Computed properties of SrCa3Ag8Al8 (I4mm)

This crystal was derived from SrZn2Sn2 (P21/m) by replacing Zn by Ag, then replacing Sn by Al, then replacing 75% of the Sr by Ca in an ordered pattern.

We optimised the atoms and lattice with plane-wave r2SCAN in our DFT code, keeping the symmetry. For comparison we relaxed it with the hybrid HSE06 (our DFT code), PBEsol (our DFT code) and the machine-learned potential PET-MAD-S 1.6.

Computing times, on virtual CPUs of a shared AMD EPYC server
Method | k-points | One run
r2SCAN (our DFT code) | 5×5×5 | 2.6 min on 1 CPU
r2SCAN (VASP) | 5×5×5 | not given
PBEsol (our DFT code) | 5×5×5 | 80 s on 1 CPU
r2SCAN (our DFT code, second run) | 5×5×5 | 1.7 min on 1 CPU
HISS (our DFT code) | 5×5×5 | 70 s on 16 CPUs
HSE06 (our DFT code) | 5×5×5 | 59 s on 16 CPUs
PET-MAD-S 1.6 | n/a | under 1 s on 1 CPU
One run is the wall time to compute the 20-atom cell from scratch, at fixed geometry with those k-points, plus any analysis of its bands, orbitals and charges, which differs between methods.

HSE06 tends to make a metal's bands too wide and its moments too large, so a GGA is often nearer to measurement. The density of states is a broadened average over interpolated bands, and can be 20% or more from the value at the Fermi level itself.

The crystal is tetragonal, I4mm (No. 107), with a = 6.172 Å, c = 22.035 Å. Its sites are Ag 4b (0, 1/2, 0.0676), 2a (0, 0, 0.9347), 2a (0, 0, 0.4285), 8c (0.254, 0.254, 0.2511); Ca 4b (0, 1/2, 0.3749), 2a (0, 0, 0.6250); Sr 2a (0, 0, 0.1242); Al 4b (0, 1/2, 0.1863), 2a (0, 0, 0.8183), 2a (0, 0, 0.3123), 8c (0.244, 0.244, 0.4987).

Formation energy (eV/atom): r2SCAN gives −0.249, HSE06 gives −0.218, PBEsol gives −0.268, PET-MAD-S 1.6 gives −0.249
Volume per atom (Å³): r2SCAN gives 20.98, HSE06 gives 21.32, PBEsol gives 20.49, PET-MAD-S 1.6 gives 21.06
Bulk modulus (GPa): PET-MAD-S 1.6 gives 63
Density of states within 0.4 eV of E_F (states/eV per atom): r2SCAN gives 0.47, HSE06 gives 0.42, PBEsol gives 0.50

It has no band gap in r2SCAN. It has none in HISS or HSE06 either.

At 0 K, PET-MAD-S 1.6 finds no imaginary vibration in a supercell of 80 atoms.